Relaxed structures: PdAl

The amount of Hf in PdAl was varied, by putting it in place of one Pd atom in cells of 54, 32 and 16 atoms. In each cell the atoms and the lattice relaxed.

PdAl (Pm-3m), relaxed in BEEF-vdW (VASP):
{"group": "Pm-3m", "cell": {"a": 3.088}, "sites": [["Al", "1b", 0.5, 0.5, 0.5], ["Pd", "1a", 0, 0, 0]]}

Hf substituting for Pd in PdAl (Pm-3m), 3.7% Hf, relaxed in r2SCAN (our DFT code):
{"group": "Pm-3m", "cell": {"a": 9.192}, "sites": [["Al", "1b", 0.5, 0.5, 0.5], ["Al", "6f", 0.168, 0.5, 0.5], ["Al", "8g", 0.1746, 0.1746, 0.1746], ["Al", "12j", 0.1669, 0.1669, 0.5], ["Hf", "1a", 0, 0, 0], ["Pd", "6e", 0, 0, 0.3341], ["Pd", "8g", 0.3344, 0.3344, 0.3344], ["Pd", "12i", 0, 0.3357, 0.3357]]}

Hf substituting for Pd in PdAl (Pm-3m), 3.7% Hf, relaxed in PBEsol (our DFT code):
{"group": "Pm-3m", "cell": {"a": 9.164}, "sites": [["Al", "1b", 0.5, 0.5, 0.5], ["Al", "6f", 0.1682, 0.5, 0.5], ["Al", "8g", 0.1739, 0.1739, 0.1739], ["Al", "12j", 0.167, 0.167, 0.5], ["Hf", "1a", 0, 0, 0], ["Pd", "6e", 0, 0, 0.3349], ["Pd", "8g", 0.3343, 0.3343, 0.3343], ["Pd", "12i", 0, 0.3358, 0.3358]]}

Hf substituting for Pd in PdAl (Pm-3m), 3.7% Hf, relaxed in BEEF-vdW (VASP):
{"group": "Pm-3m", "cell": {"a": 9.302}, "sites": [["Al", "1b", 0.5, 0.5, 0.5], ["Al", "6f", 0.1683, 0.5, 0.5], ["Al", "8g", 0.174, 0.174, 0.174], ["Al", "12j", 0.167, 0.167, 0.5], ["Hf", "1a", 0, 0, 0], ["Pd", "6e", 0, 0, 0.3346], ["Pd", "8g", 0.3342, 0.3342, 0.3342], ["Pd", "12i", 0, 0.3358, 0.3358]]}

Hf substituting for Pd in PdAl (Pm-3m), 3.7% Hf, relaxed in HSE06 (our DFT code):
{"group": "Pm-3m", "cell": {"a": 9.198}, "sites": [["Al", "1b", 0.5, 0.5, 0.5], ["Al", "6f", 0.168, 0.5, 0.5], ["Al", "8g", 0.175, 0.175, 0.175], ["Al", "12j", 0.1671, 0.1671, 0.5], ["Hf", "1a", 0, 0, 0], ["Pd", "6e", 0, 0, 0.3346], ["Pd", "8g", 0.3345, 0.3345, 0.3345], ["Pd", "12i", 0, 0.3356, 0.3356]]}

Hf substituting for Pd in PdAl (Pm-3m), 6.25% Hf, relaxed in r2SCAN (our DFT code):
{"group": "Fm-3m", "cell": {"a": 12.293}, "sites": [["Al", "32f", 0.1245, 0.1245, 0.3755], ["Al", "32f", 0.1298, 0.1298, 0.1298], ["Hf", "4a", 0, 0, 0], ["Pd", "4b", 0, 0, 0.5], ["Pd", "8c", 0.25, 0.25, 0.25], ["Pd", "24d", 0, 0.25, 0.25], ["Pd", "24e", 0, 0, 0.2497]]}

Hf substituting for Pd in PdAl (Pm-3m), 6.25% Hf, relaxed in PBEsol (our DFT code):
{"group": "Fm-3m", "cell": {"a": 12.254}, "sites": [["Al", "32f", 0.1246, 0.1246, 0.3754], ["Al", "32f", 0.1295, 0.1295, 0.1295], ["Hf", "4a", 0, 0, 0], ["Pd", "4b", 0, 0, 0.5], ["Pd", "8c", 0.25, 0.25, 0.25], ["Pd", "24d", 0, 0.25, 0.25], ["Pd", "24e", 0, 0, 0.2504]]}

Hf substituting for Pd in PdAl (Pm-3m), 6.25% Hf, relaxed in BEEF-vdW (VASP):
{"group": "Fm-3m", "cell": {"a": 12.44}, "sites": [["Al", "32f", 0.1246, 0.1246, 0.3754], ["Al", "32f", 0.1295, 0.1295, 0.1295], ["Hf", "4a", 0, 0, 0], ["Pd", "4b", 0, 0, 0.5], ["Pd", "8c", 0.25, 0.25, 0.25], ["Pd", "24d", 0, 0.25, 0.25], ["Pd", "24e", 0, 0, 0.2501]]}

Hf substituting for Pd in PdAl (Pm-3m), 6.25% Hf, relaxed in HSE06 (our DFT code):
{"group": "Fm-3m", "cell": {"a": 12.302}, "sites": [["Al", "32f", 0.1247, 0.1247, 0.3753], ["Al", "32f", 0.1299, 0.1299, 0.1299], ["Hf", "4a", 0, 0, 0], ["Pd", "4b", 0, 0, 0.5], ["Pd", "8c", 0.25, 0.25, 0.25], ["Pd", "24d", 0, 0.25, 0.25], ["Pd", "24e", 0, 0, 0.2506]]}

Hf substituting for Pd in PdAl (Pm-3m), 12.5% Hf, relaxed in r2SCAN (our DFT code) (doubtful: the k-mesh, or the interpolation on it, may be too coarse):
{"group": "Pm-3m", "cell": {"a": 6.188}, "sites": [["Al", "8g", 0.2578, 0.2578, 0.2578], ["Hf", "1a", 0, 0, 0], ["Pd", "1b", 0.5, 0.5, 0.5], ["Pd", "3c", 0, 0.5, 0.5], ["Pd", "3d", 0, 0, 0.5]]}

Hf substituting for Pd in PdAl (Pm-3m), 12.5% Hf, relaxed in PBEsol (our DFT code) (doubtful: the k-mesh, or the interpolation on it, may be too coarse):
{"group": "Pm-3m", "cell": {"a": 6.167}, "sites": [["Al", "8g", 0.2572, 0.2572, 0.2572], ["Hf", "1a", 0, 0, 0], ["Pd", "1b", 0.5, 0.5, 0.5], ["Pd", "3c", 0, 0.5, 0.5], ["Pd", "3d", 0, 0, 0.5]]}

Hf substituting for Pd in PdAl (Pm-3m), 12.5% Hf, relaxed in BEEF-vdW (VASP) (doubtful: the k-mesh, or the interpolation on it, may be too coarse):
{"group": "Pm-3m", "cell": {"a": 6.26}, "sites": [["Al", "8g", 0.2571, 0.2571, 0.2571], ["Hf", "1a", 0, 0, 0], ["Pd", "1b", 0.5, 0.5, 0.5], ["Pd", "3c", 0, 0.5, 0.5], ["Pd", "3d", 0, 0, 0.5]]}

Hf substituting for Pd in PdAl (Pm-3m), 12.5% Hf, relaxed in LDA (Quantum ESPRESSO) (doubtful: the k-mesh, or the interpolation on it, may be too coarse):
{"group": "Pm-3m", "cell": {"a": 6.115}, "sites": [["Al", "8g", 0.2572, 0.2572, 0.2572], ["Hf", "1a", 0, 0, 0], ["Pd", "1b", 0.5, 0.5, 0.5], ["Pd", "3c", 0, 0.5, 0.5], ["Pd", "3d", 0, 0, 0.5]]}

Hf substituting for Pd in PdAl (Pm-3m), 12.5% Hf, relaxed in LAK (VASP) (doubtful: the k-mesh, or the interpolation on it, may be too coarse):
{"group": "Pm-3m", "cell": {"a": 6.271}, "sites": [["Al", "8g", 0.2584, 0.2584, 0.2584], ["Hf", "1a", 0, 0, 0], ["Pd", "1b", 0.5, 0.5, 0.5], ["Pd", "3c", 0, 0.5, 0.5], ["Pd", "3d", 0, 0, 0.5]]}

Hf substituting for Pd in PdAl (Pm-3m), 12.5% Hf, relaxed in HSE06 (our DFT code) (doubtful: the k-mesh, or the interpolation on it, may be too coarse):
{"group": "Pm-3m", "cell": {"a": 6.195}, "sites": [["Al", "8g", 0.2583, 0.2583, 0.2583], ["Hf", "1a", 0, 0, 0], ["Pd", "1b", 0.5, 0.5, 0.5], ["Pd", "3c", 0, 0.5, 0.5], ["Pd", "3d", 0, 0, 0.5]]}
